Relaxed structures: VNbO4

Films of VNbO4 with (110) faces were cut to different thicknesses. Each has the bulk's composition, and bare surfaces. Indices refer to the conventional cell of the ordered crystal (C2/m). The in-plane lattice was held at the bulk's, and all atoms relaxed.

The (110) surface of VNbO4 (C2/m), 3.7 Å film, spin-polarized, relaxed in HSE06:
12
Lattice="6.6772 0.0128 0 -1.9189 6.2715 0 0 0 15.6657" pbc="T T F"
O 0.809 1.188 6.335
O 4.768 2.253 6.989
V 0.132 2.849 7.195
O 2.025 3.52 7.314
O -0.933 4.502 7.343
Nb 0.998 0.17 7.808
Nb 3.756 3.709 7.858
O 3.768 5.649 8.323
O 2.729 0.359 8.352
V 4.621 1.03 8.471
O -0.015 1.626 8.677
O 3.945 2.691 9.331

The (110) surface of VNbO4 (C2/m), 3.7 Å film, spin-polarized, relaxed in PBEsol:
12
Lattice="6.5434 0.0002 0 -1.892 6.2175 0 0 0 15.6657" pbc="T T F"
O 0.782 1.113 6.348
O 4.667 2.209 6.916
V 0.085 2.728 7.258
O 1.85 3.459 7.32
O -0.896 4.433 7.373
Nb 1.027 0.126 7.839
Nb 3.624 3.709 7.827
O 2.801 0.376 8.346
O 3.655 5.619 8.293
V 4.567 1.107 8.408
O -0.016 1.626 8.75
O 3.869 2.722 9.318

The (110) surface of VNbO4 (C2/m), 3.7 Å film, spin-polarized, relaxed in r2SCAN:
12
Lattice="6.6617 -0.0065 0 -1.9325 6.301 0 0 0 15.6657" pbc="T T F"
O 0.827 1.073 6.359
O 4.777 2.25 6.925
V 0.097 2.782 7.262
O 1.933 3.48 7.272
O -0.902 4.505 7.437
Nb 3.69 3.758 7.811
Nb 1.042 0.123 7.855
O 3.701 5.677 8.229
O 2.799 0.401 8.393
V 4.634 1.099 8.404
O -0.045 1.63 8.741
O 3.905 2.807 9.306

The (110) surface of VNbO4 (C2/m), 7.3 Å film, spin-polarized, relaxed in HSE06:
24
Lattice="6.6772 0.0128 0 -1.9189 6.2715 0 0 0 19.3257" pbc="T T F"
O 0.676 1.198 6.457
O 4.81 2.34 7.066
V 0.13 2.872 7.184
O 1.994 3.555 7.185
O -0.885 4.563 7.294
Nb 3.703 3.828 7.726
Nb 1.068 0.128 7.893
O 3.678 5.722 8.028
O 2.823 0.466 8.158
V 4.621 1.076 8.536
O 0.01 1.741 8.811
O 3.788 3.031 9.36
O -0.956 5.917 9.966
O 4.741 0.936 10.515
V 0.13 1.601 10.79
O 1.928 2.211 11.168
O -0.845 3.226 11.298
Nb 3.683 2.549 11.433
Nb -0.87 5.121 11.6
O 3.717 4.386 12.032
O 0.838 5.393 12.141
V 2.703 6.076 12.142
O -0.058 0.337 12.26
O 4.075 1.479 12.869

The (110) surface of VNbO4 (C2/m), 7.3 Å film, spin-polarized, relaxed in PBEsol:
24
Lattice="6.5434 0.0002 0 -1.892 6.2175 0 0 0 19.3257" pbc="T T F"
O 0.655 1.236 6.431
O 4.666 2.281 7.048
V 0.073 2.839 7.204
O 1.87 3.543 7.219
O -0.911 4.53 7.214
Nb 3.596 3.804 7.74
Nb 1.005 0.135 7.872
O 3.57 5.719 8.05
O 2.797 0.498 8.173
V 4.475 1.108 8.57
O -0.025 1.833 8.816
O 3.731 2.963 9.386
O -0.972 5.898 9.939
O 4.676 0.81 10.51
V 0.176 1.536 10.755
O 1.854 2.145 11.152
O -0.811 3.142 11.275
Nb 3.646 2.508 11.453
Nb -0.837 5.057 11.586
O 3.67 4.331 12.111
O 0.889 5.318 12.107
V 2.686 6.022 12.122
O -0.014 0.362 12.278
O 3.997 1.408 12.895

The (110) surface of VNbO4 (C2/m), 7.3 Å film, spin-polarized, relaxed in r2SCAN:
24
Lattice="6.6617 -0.0065 0 -1.9325 6.301 0 0 0 19.3257" pbc="T T F"
O 0.647 1.227 6.44
O 4.787 2.329 7.071
V 0.118 2.897 7.191
O 1.956 3.577 7.192
O -0.91 4.59 7.263
Nb 3.681 3.838 7.737
Nb 1.046 0.136 7.875
O 3.641 5.745 8.041
O 2.82 0.479 8.147
V 4.588 1.075 8.539
O 0.003 1.767 8.812
O 3.773 3.024 9.377
O -0.973 5.95 9.948
O 4.729 0.906 10.514
V 0.145 1.599 10.787
O 1.913 2.195 11.178
O -0.841 3.229 11.285
Nb 3.687 2.538 11.451
Nb -0.881 5.137 11.589
O 3.71 4.385 12.063
O 0.844 5.397 12.134
V 2.682 6.077 12.135
O -0.055 0.344 12.255
O 4.086 1.446 12.886

The (110) surface of VNbO4 (C2/m), 11.0 Å film, spin-polarized, relaxed in HSE06:
36
Lattice="6.6772 0.0128 0 -1.9189 6.2715 0 0 0 22.9857" pbc="T T F"
O 0.684 1.162 6.515
O 4.796 2.339 7.031
V 0.11 2.854 7.149
O 1.98 3.563 7.12
O -0.896 4.564 7.353
Nb 3.683 3.845 7.668
Nb 1.049 0.117 7.99
O 3.636 5.721 8.027
O 2.807 0.459 8.251
V 4.605 1.104 8.551
O -0.038 1.782 8.806
O 3.755 2.998 9.288
O -1.11 6.022 10.046
O 4.768 1.014 10.569
V 0.099 1.604 10.76
O 1.884 2.255 11.109
O -0.819 3.282 11.229
Nb 3.618 2.65 11.32
Nb -0.788 5.096 11.666
O 3.649 4.464 11.757
O 0.946 5.49 11.877
V 2.732 6.142 12.226
O -0.019 0.461 12.416
O 3.941 1.724 12.94
O -0.925 4.748 13.698
O 2.869 5.964 14.179
V 0.144 0.37 14.435
O 1.943 1.016 14.735
Nb 3.701 1.357 14.996
O 5.871 2.038 14.959
Nb -0.853 3.901 15.318
O 3.727 3.182 15.633
V 2.72 4.892 15.837
O 0.851 4.183 15.866
O 4.711 5.42 15.955
O 4.065 0.312 16.471

The (110) surface of VNbO4 (C2/m), 11.0 Å film, spin-polarized, relaxed in PBEsol:
36
Lattice="6.5434 0.0002 0 -1.892 6.2175 0 0 0 22.9857" pbc="T T F"
O 0.676 1.2 6.497
O 4.656 2.275 7.014
O 1.851 3.557 7.136
V 0.066 2.824 7.192
O -0.92 4.527 7.246
Nb 3.575 3.828 7.664
Nb 0.997 0.112 7.96
O 3.535 5.73 8.034
O 2.794 0.472 8.247
V 4.469 1.128 8.555
O -0.041 1.886 8.811
O 3.688 2.972 9.298
O -1.117 5.998 10.003
O 4.648 0.945 10.548
V 0.096 1.568 10.735
O 1.805 2.202 11.097
O -0.801 3.222 11.223
Nb 3.568 2.61 11.327
Nb -0.809 5.06 11.658
O 3.56 4.447 11.762
O 0.955 5.467 11.889
V 2.663 6.101 12.251
O 0.003 0.507 12.437
O 3.876 1.671 12.982
O -0.929 4.697 13.687
O 2.801 5.784 14.175
V 0.182 0.324 14.431
O 1.857 0.98 14.739
Nb 3.654 1.34 15.026
O 5.768 1.94 14.952
Nb -0.816 3.841 15.322
O 3.679 3.143 15.74
O 0.909 4.112 15.85
V 2.694 4.846 15.793
O 4.646 5.395 15.971
O 3.976 0.252 16.489

The (110) surface of VNbO4 (C2/m), 11.0 Å film, spin-polarized, relaxed in r2SCAN:
36
Lattice="6.6617 -0.0065 0 -1.9325 6.301 0 0 0 22.9857" pbc="T T F"
O 0.662 1.184 6.492
O 4.784 2.327 7.041
V 0.112 2.877 7.144
O 1.949 3.586 7.107
O -0.911 4.589 7.32
Nb 3.667 3.855 7.673
Nb 1.038 0.121 7.968
O 3.611 5.747 8.032
O 2.815 0.463 8.241
V 4.582 1.098 8.555
O -0.006 1.825 8.806
O 3.722 2.996 9.297
O -1.132 6.04 10.023
O 4.759 0.997 10.558
V 0.101 1.594 10.743
O 1.849 2.229 11.117
O -0.831 3.294 11.215
Nb 3.608 2.655 11.335
Nb -0.807 5.113 11.65
O 3.632 4.473 11.771
O 0.953 5.539 11.868
V 2.701 6.173 12.242
O -0.026 0.469 12.428
O 3.934 1.727 12.963
O -0.921 4.771 13.688
O 2.807 5.943 14.18
V 0.152 0.369 14.431
O 1.918 1.004 14.744
Nb 3.695 1.345 15.018
O 5.852 2.014 14.954
Nb -0.866 3.912 15.313
O 3.712 3.178 15.666
V 2.689 4.89 15.841
O 0.852 4.181 15.878
O 4.679 5.434 15.945
O 4.072 0.283 16.494
